Monoclinic ZrPtP2Br2 from first principles

The starting structure is that of PtTe2 (P-3m1), with Te replaced by equal parts of P and Br and half of the Pt replaced by Zr in one ordered arrangement.

How was it computed?
The geometry is from rVV10 (420 eV cutoff) under symmetry constraints. Single-point runs followed with r2SCAN+rVV10.

Computing times, on virtual CPUs of a shared Intel Xeon (Granite Rapids) server
Method | k-points | One run
rVV10 | 6×10×6 | 3.6 min on 1 CPU
r2SCAN+rVV10 | 6×10×6 | 5.8 min on 1 CPU
One run is the wall time to compute the 6-atom cell from scratch, at fixed geometry with those k-points, plus any analysis of its bands, orbitals and charges, which differs between methods.

A machine-learned potential finds that this structure, once disturbed, distorts and gains at least 93 meV per atom. The density of states is a broadened average over interpolated bands, and can be 20% or more from the value at the Fermi level itself. The orbitals' densities at the program's own Fermi level add up to more than the rVV10 density of states. Two such values in three are over 10% too low, and some by half. The formation energy's elemental references include the Br2 molecule and orthorhombic P. The geometry comes from the rVV10 functional, which tends to make lattice constants too large, by up to about 3%.

Where are the atoms?
Monoclinic, Pm (No. 6), with a = 6.038 Å, b = 3.690 Å, c = 6.258 Å, β = 93.1°
P 1b (0.160, 1/2, 0.262), 1a (0.650, 0, 0.251)
Br 1a (0.348, 0, 0.732), 1b (0.838, 1/2, 0.695)
Zr 1a (0.016, 0, 0.000)
Pt 1b (0.488, 1/2, 0.060)

What does the calculation predict?
Method | Formation energy (eV/atom) | Volume per atom (Å³) | Density of states at E_F (states/eV per atom)
rVV10 | −0.633 | 23.21 | 0.42
r2SCAN+rVV10 | n/a | n/a | 0.33

It has no band gap in rVV10.